Relaxed structures: PtSi

Films of PtSi were cut with (001) or (100) faces. Each has the bulk's composition, and bare surfaces. The in-plane lattice was held at the bulk's, and all atoms relaxed.

The (001) surface of PtSi (Pnma), 11.9 Å film, relaxed in PBEsol (VASP):
16
Lattice="5.5851 0 0 0 3.6075 0 0 0 23.858" pbc="T T F"
Si 3.864 0.902 6.527
Pt 5.56 2.706 7.334
Pt 2.832 2.706 7.779
Si 1.109 0.902 8.366
Si 4.549 2.706 9.494
Pt 2.786 0.902 10.121
Pt 5.573 0.902 10.784
Si 1.774 2.706 11.419
Si 3.811 0.902 12.439
Pt 0.012 2.706 13.074
Pt 2.799 2.706 13.737
Si 1.036 0.902 14.364
Si 4.476 2.706 15.492
Pt 2.753 0.902 16.079
Pt 0.026 0.902 16.524
Si 1.721 2.706 17.331
